Relaxed structures: Mg3Cd3Zn2O8

One point defect at a time was put into Mg3Cd3Zn2O8: Mg vacancy (site 2 of 3); Zn vacancy; Zn-on-Cd antisite (site 1 of 2). The perfect cell has 32 atoms. Its lattice was held, and the atoms relaxed.

Mg3Cd3Zn2O8 (Amm2), relaxed in r2SCAN:
{"group": "Amm2", "cell": {"a": 3.142, "b": 6.325, "c": 17.718}, "sites": [["Cd", "2b", 0.5, 0, 0.3715], ["Cd", "4d", 0, 0.2473, 0.001], ["Mg", "2b", 0.5, 0, 0.1303], ["Mg", "2b", 0.5, 0, 0.6315], ["Mg", "2b", 0.5, 0, 0.8629], ["O", "2b", 0.5, 0, 0.0077], ["O", "2b", 0.5, 0, 0.2453], ["O", "2b", 0.5, 0, 0.5086], ["O", "2b", 0.5, 0, 0.7476], ["O", "4d", 0, 0.2254, 0.8663], ["O", "4d", 0, 0.2491, 0.6329], ["Zn", "4d", 0, 0.248, 0.7471]]}

A neutral Mg vacancy (site 2 of 3) in Mg3Cd3Zn2O8 (Amm2), 32-atom cell, spin-polarized, relaxed in r2SCAN:
31
Lattice="6.2844 0 0 0 -6.3251 0 -3.1422 3.1626 -8.859" pbc="T T T"
O -1.571 -3.163 -8.486
Cd 1.571 0 -6.671
Cd -1.571 0 -6.593
Mg -1.571 -3.163 -6.451
Mg 1.571 -3.163 -6.405
O 0.015 -1.718 -6.429
O 3.128 -1.718 -6.429
O 0.015 1.718 -6.429
O 3.128 1.718 -6.429
O 1.571 0 -4.454
O -1.571 -3.163 -4.432
O 1.571 -3.163 -4.373
Zn 0.052 -1.537 -4.34
Zn 3.09 -1.537 -4.34
O 4.713 0 -4.345
Zn 0.052 1.537 -4.34
Zn 3.09 1.537 -4.34
O -0.111 -4.625 -2.38
O 3.253 -4.625 -2.38
Mg 1.571 -3.163 -2.355
Mg 4.713 -3.163 -2.388
O -0.111 -1.7 -2.38
O 3.253 -1.7 -2.38
Mg 4.713 0 -2.34
O 1.571 -3.163 -0.181
O 4.713 0 -0.164
Cd 0.037 -4.796 -0.132
Cd 3.106 -4.796 -0.132
O 4.713 -3.163 -0.098
Cd 0.037 -1.529 -0.132
Cd 3.106 -1.529 -0.132

A neutral Mg vacancy (site 2 of 3) in Mg3Cd3Zn2O8 (Amm2), 32-atom cell, spin-polarized, relaxed in PBEsol (doubtful):
31
Lattice="6.2824 0 0 0 -6.3167 0 -3.1412 3.1584 -8.8395" pbc="T T T"
O -1.571 -3.158 -8.481
Cd 1.571 0 -6.653
Cd -1.571 0 -6.578
Mg -1.571 -3.158 -6.438
Mg 1.571 -3.158 -6.424
O 0.01 -1.713 -6.427
O 3.131 -1.713 -6.427
O 0.01 1.713 -6.427
O 3.131 1.713 -6.427
O -1.571 -3.158 -4.423
O 1.571 -3.158 -4.375
O 1.571 0 -4.444
Zn 0.051 -1.537 -4.333
Zn 3.09 -1.537 -4.333
O 4.712 0 -4.339
Zn 0.051 1.537 -4.333
Zn 3.09 1.537 -4.333
O -0.109 -4.625 -2.366
O 3.251 -4.625 -2.366
Mg 1.571 -3.158 -2.351
Mg 4.712 -3.158 -2.382
O -0.109 -1.691 -2.366
O 3.251 -1.691 -2.366
Mg 4.712 0 -2.33
O 1.571 -3.158 -0.177
Cd 0.036 -4.787 -0.127
Cd 3.105 -4.787 -0.127
O 4.712 -3.158 -0.099
Cd 0.036 -1.53 -0.127
Cd 3.105 -1.53 -0.127
O 4.712 0 -0.11

A neutral Zn vacancy in Mg3Cd3Zn2O8 (Amm2), 32-atom cell, spin-polarized, relaxed in r2SCAN:
31
Lattice="6.2844 0 0 0 -6.3251 0 -3.1422 3.1626 -8.859" pbc="T T T"
Cd 0 1.588 -8.856
O 3.142 -1.77 -6.713
O 0 1.721 -6.603
O 0 -1.744 -6.465
Cd -1.613 -0.052 -6.515
Cd 1.613 -0.052 -6.515
O 3.142 1.731 -6.466
Mg -1.591 -3.156 -6.402
Mg 1.591 -3.156 -6.402
Zn 0 -4.719 -4.356
Zn 3.142 -4.69 -4.369
O -1.43 -3.302 -4.381
O 1.43 -3.302 -4.381
Zn 0 -1.59 -4.371
O -1.404 0.179 -4.325
O 1.404 0.179 -4.325
O 3.142 -4.727 -2.36
O 0 -1.585 -2.364
O 0 -4.709 -2.265
Mg 1.607 -3.12 -2.35
Mg 4.678 -3.12 -2.35
O 3.142 -1.585 -2.25
Mg 1.616 -0.04 -2.331
Mg 4.668 -0.04 -2.331
O 1.578 -0.008 -0.184
O 4.706 -0.008 -0.184
Cd 0 -4.768 -0.065
O 1.571 -3.163 -0.141
O 4.713 -3.163 -0.141
Cd 3.142 -4.76 -0.012
Cd 0 -1.567 -0.01

A neutral Zn vacancy in Mg3Cd3Zn2O8 (Amm2), 32-atom cell, spin-polarized, relaxed in PBEsol (doubtful):
31
Lattice="6.2824 0 0 0 -6.3167 0 -3.1412 3.1584 -8.8395" pbc="T T T"
Cd 0 1.583 -8.837
O 3.141 -1.76 -6.717
O 0 1.711 -6.607
O 0 -1.741 -6.463
Cd -1.615 -0.054 -6.493
Cd 1.615 -0.054 -6.493
O 3.141 1.728 -6.463
Mg -1.59 -3.151 -6.405
Mg 1.59 -3.151 -6.405
Zn 3.141 -4.683 -4.365
O -1.439 -3.285 -4.381
O 1.439 -3.285 -4.381
Zn 0 -1.588 -4.367
Zn 0 -4.712 -4.349
O -1.415 0.169 -4.32
O 1.415 0.169 -4.32
Mg 1.605 -3.116 -2.351
Mg 4.677 -3.116 -2.351
O 0 -1.58 -2.351
O 0 -4.704 -2.255
O 3.141 -4.722 -2.347
Mg 1.614 -0.038 -2.326
Mg 4.669 -0.038 -2.326
O 3.141 -1.581 -2.218
O 1.577 -0.008 -0.153
O 4.705 -0.008 -0.153
Cd 0 -4.759 -0.07
O 1.569 -3.16 -0.133
O 4.713 -3.16 -0.133
Cd 3.141 -4.751 -0.007
Cd 0 -1.569 -0.004

A neutral Zn-on-Cd antisite (site 1 of 2) in Mg3Cd3Zn2O8 (Amm2), 32-atom cell, relaxed in r2SCAN:
32
Lattice="6.2844 0 0 0 -6.3251 0 -3.1422 3.1626 -8.859" pbc="T T T"
Cd -1.554 -0.019 -6.599
Cd 1.554 -0.019 -6.599
O 3.142 1.734 -6.558
Mg -1.554 -3.147 -6.463
Mg 1.554 -3.147 -6.463
O 0 -1.73 -6.502
O 3.142 -1.737 -6.479
O 0 1.736 -6.481
Zn 0 -4.733 -4.38
Zn 3.142 -4.733 -4.385
O 1.581 -3.173 -4.382
O 4.704 -3.173 -4.382
Zn 0 -1.598 -4.379
Zn 3.142 -1.595 -4.379
O 1.581 0.011 -4.337
O 4.703 0.011 -4.337
O 0 -4.739 -2.347
O 3.142 -4.743 -2.293
Mg 1.585 -3.176 -2.314
Mg 4.7 -3.176 -2.314
O 0 -1.584 -2.314
O 3.142 -1.585 -2.346
Mg 1.585 0.016 -2.294
Mg 4.699 0.016 -2.294
Zn 3.142 -4.771 -0.156
O 1.65 -6.243 -0.106
O 4.635 -6.243 -0.106
O 1.651 -3.241 -0.146
O 4.633 -3.241 -0.146
Cd 0 -4.756 -0.004
Cd 0 -1.556 -0.022
Cd 3.142 -1.565 -0.004

A neutral Zn-on-Cd antisite (site 1 of 2) in Mg3Cd3Zn2O8 (Amm2), 32-atom cell, relaxed in PBEsol:
32
Lattice="6.2824 0 0 0 -6.3167 0 -3.1412 3.1584 -8.8395" pbc="T T T"
Cd -1.554 -0.017 -6.585
Cd 1.554 -0.017 -6.585
Mg -1.554 -3.142 -6.47
Mg 1.554 -3.142 -6.47
O 0 -1.721 -6.499
O 3.141 -1.729 -6.466
O 0 1.731 -6.468
O 3.141 1.73 -6.547
Zn 0 -4.727 -4.375
Zn 3.141 -4.727 -4.379
O 1.58 -3.168 -4.378
O 4.702 -3.168 -4.378
Zn 0 -1.596 -4.377
Zn 3.141 -1.592 -4.374
O 1.58 0.01 -4.332
O 4.702 0.01 -4.332
O 0 -4.735 -2.339
O 3.141 -4.74 -2.284
Mg 1.584 -3.172 -2.308
Mg 4.698 -3.172 -2.308
O 0 -1.58 -2.304
O 3.141 -1.581 -2.339
Mg 1.585 0.015 -2.283
Mg 4.698 0.015 -2.283
O 1.65 -6.235 -0.081
O 4.632 -6.235 -0.081
Zn 3.141 -4.763 -0.138
O 1.653 -3.24 -0.143
O 4.629 -3.24 -0.143
Cd 0 -4.748 -0.002
Cd 0 -1.559 -0.019
Cd 3.141 -1.567 -0.002
